Relaxed structures: ZnSiO3

In ZnSiO3, one Si atom in 8 was replaced by Cr or As. All runs used one cell of 40 atoms, in which the atoms and the lattice relaxed.

ZnSiO3 (R-3), relaxed in optPBE-vdW (VASP):
{"group": "R-3", "cell": {"a": 4.818, "c": 13.998}, "sites": [["O", "18f", 0.0089, 0.6264, 0.9285], ["Si", "6c", 0, 0, 0.3397], ["Zn", "6c", 0, 0, 0.1304]]}

Cr substituting for Si in ZnSiO3 (R-3), 1 in 8, spin-polarized, relaxed in r2SCAN (VASP):
{"group": "R3", "cell": {"a": 9.572, "c": 13.775}, "sites": [["Cr", "3a", 0, 0, 0.6576], ["O", "9b", 0.004, 0.3137, 0.0712], ["O", "9b", 0.0068, 0.8159, 0.0729], ["O", "9b", 0.0232, 0.6696, 0.5961], ["O", "9b", 0.0243, 0.8524, 0.7411], ["O", "9b", 0.0313, 0.1858, 0.5896], ["O", "9b", 0.1501, 0.4808, 0.5961], ["O", "9b", 0.1618, 0.0196, 0.2618], ["O", "9b", 0.1715, 0.1459, 0.4057], ["Si", "3a", 0, 0, 0.3404], ["Si", "9b", 0, 0.4993, 0.6603], ["Si", "9b", 0.1686, 0.8304, 0.6733], ["Zn", "3a", 0, 0, 0.1324], ["Zn", "3a", 0, 0, 0.8658], ["Zn", "9b", 0.0014, 0.5004, 0.1321], ["Zn", "9b", 0.0023, 0.5025, 0.8677]]}

Cr substituting for Si in ZnSiO3 (R-3), 1 in 8, spin-polarized, relaxed in PBEsol (VASP):
{"group": "R3", "cell": {"a": 9.587, "c": 13.76}, "sites": [["Cr", "3a", 0, 0, 0.6578], ["O", "9b", 0.0041, 0.3138, 0.0716], ["O", "9b", 0.0068, 0.8158, 0.0733], ["O", "9b", 0.0234, 0.6699, 0.5956], ["O", "9b", 0.0235, 0.8529, 0.741], ["O", "9b", 0.0307, 0.1842, 0.5898], ["O", "9b", 0.1501, 0.4803, 0.5956], ["O", "9b", 0.1617, 0.0195, 0.2615], ["O", "9b", 0.1717, 0.146, 0.4061], ["Si", "3a", 0, 0, 0.3403], ["Si", "9b", 0.0001, 0.4993, 0.6605], ["Si", "9b", 0.1683, 0.8306, 0.6732], ["Zn", "3a", 0, 0, 0.1316], ["Zn", "3a", 0, 0, 0.8657], ["Zn", "9b", 0.0018, 0.5004, 0.1317], ["Zn", "9b", 0.0025, 0.5028, 0.8683]]}

Cr substituting for Si in ZnSiO3 (R-3), 1 in 8, spin-polarized, relaxed in optPBE-vdW (VASP):
{"group": "R3", "cell": {"a": 9.698, "c": 13.982}, "sites": [["Cr", "3a", 0, 0, 0.6578], ["O", "9b", 0.0037, 0.3131, 0.0709], ["O", "9b", 0.0066, 0.8153, 0.0727], ["O", "9b", 0.0237, 0.6693, 0.5964], ["O", "9b", 0.0242, 0.8527, 0.7404], ["O", "9b", 0.0315, 0.1847, 0.5901], ["O", "9b", 0.1496, 0.4802, 0.5963], ["O", "9b", 0.162, 0.0201, 0.2621], ["O", "9b", 0.1713, 0.1453, 0.4054], ["Si", "3a", 0, 0, 0.3402], ["Si", "9b", 0.0001, 0.4993, 0.6606], ["Si", "9b", 0.1684, 0.8304, 0.6731], ["Zn", "3a", 0, 0, 0.1302], ["Zn", "3a", 0, 0, 0.8674], ["Zn", "9b", 0.0022, 0.5004, 0.1304], ["Zn", "9b", 0.0028, 0.5031, 0.8698]]}

As substituting for Si in ZnSiO3 (R-3), 1 in 8, spin-polarized, relaxed in r2SCAN (VASP):
{"group": "R3", "cell": {"a": 9.617, "c": 13.821}, "sites": [["As", "3a", 0, 0, 0.6548], ["O", "9b", 0.0048, 0.3124, 0.0712], ["O", "9b", 0.0063, 0.8153, 0.0741], ["O", "9b", 0.0245, 0.6696, 0.5972], ["O", "9b", 0.0252, 0.852, 0.7406], ["O", "9b", 0.031, 0.1953, 0.5873], ["O", "9b", 0.1514, 0.4844, 0.5976], ["O", "9b", 0.1619, 0.021, 0.2624], ["O", "9b", 0.1712, 0.1457, 0.4058], ["Si", "3a", 0, 0, 0.3406], ["Si", "9b", 0.1667, 0.3336, 0.9944], ["Si", "9b", 0.1705, 0.342, 0.6729], ["Zn", "3a", 0, 0, 0.1321], ["Zn", "3a", 0, 0, 0.8676], ["Zn", "9b", 0.0025, 0.4988, 0.13], ["Zn", "9b", 0.0075, 0.5079, 0.8682]]}

As substituting for Si in ZnSiO3 (R-3), 1 in 8, spin-polarized, relaxed in PBEsol (VASP):
{"group": "R3", "cell": {"a": 9.64, "c": 13.815}, "sites": [["As", "3a", 0, 0, 0.6546], ["O", "9b", 0.0045, 0.3129, 0.0715], ["O", "9b", 0.007, 0.8158, 0.0745], ["O", "9b", 0.0243, 0.6695, 0.5969], ["O", "9b", 0.0251, 0.8515, 0.7414], ["O", "9b", 0.0315, 0.1945, 0.5866], ["O", "9b", 0.1515, 0.4839, 0.5972], ["O", "9b", 0.1616, 0.0205, 0.2619], ["O", "9b", 0.1714, 0.1455, 0.4061], ["Si", "3a", 0, 0, 0.3403], ["Si", "9b", 0.1664, 0.3337, 0.9946], ["Si", "9b", 0.1709, 0.342, 0.6729], ["Zn", "3a", 0, 0, 0.1315], ["Zn", "3a", 0, 0, 0.8677], ["Zn", "9b", 0.0025, 0.4996, 0.1296], ["Zn", "9b", 0.007, 0.5075, 0.8688]]}

As substituting for Si in ZnSiO3 (R-3), 1 in 8, spin-polarized, relaxed in optPBE-vdW (VASP):
{"group": "R3", "cell": {"a": 9.752, "c": 14.039}, "sites": [["As", "3a", 0, 0, 0.6544], ["O", "9b", 0.0041, 0.3122, 0.0707], ["O", "9b", 0.0067, 0.8154, 0.074], ["O", "9b", 0.0245, 0.6688, 0.5977], ["O", "9b", 0.0257, 0.8511, 0.7406], ["O", "9b", 0.0326, 0.1953, 0.5867], ["O", "9b", 0.1512, 0.4839, 0.5981], ["O", "9b", 0.1619, 0.021, 0.2626], ["O", "9b", 0.171, 0.1447, 0.4054], ["Si", "3a", 0, 0, 0.3403], ["Si", "9b", 0.1662, 0.3337, 0.9947], ["Si", "9b", 0.1712, 0.8288, 0.6729], ["Zn", "3a", 0, 0, 0.1299], ["Zn", "3a", 0, 0, 0.8691], ["Zn", "9b", 0.0033, 0.4997, 0.1283], ["Zn", "9b", 0.0073, 0.5077, 0.8704]]}
